Relaxed structures: PdNi

In PdNi, every Ni atom was replaced by Co or Pt. Each began in the structure of PdNi, and the atoms and the lattice relaxed within its symmetry.

PdCo (R-3m), spin-polarized, relaxed in LDA (GPAW):
{"group": "R-3m", "cell": {"a": 2.616, "c": 12.547}, "sites": [["Co", "3a", 0, 0, 0], ["Pd", "3b", 0, 0, 0.5]]}

PdPt (R-3m), relaxed in LDA (GPAW):
{"group": "R-3m", "cell": {"a": 2.726, "c": 13.42}, "sites": [["Pd", "3b", 0, 0, 0.5], ["Pt", "3a", 0, 0, 0]]}

PdPt (R-3m), held on the lattice of PdNi, relaxed in LDA (GPAW):
{"group": "R-3m", "cell": {"a": 2.626, "c": 12.378}, "sites": [["Pd", "3b", 0, 0, 0.5], ["Pt", "3a", 0, 0, 0]]}
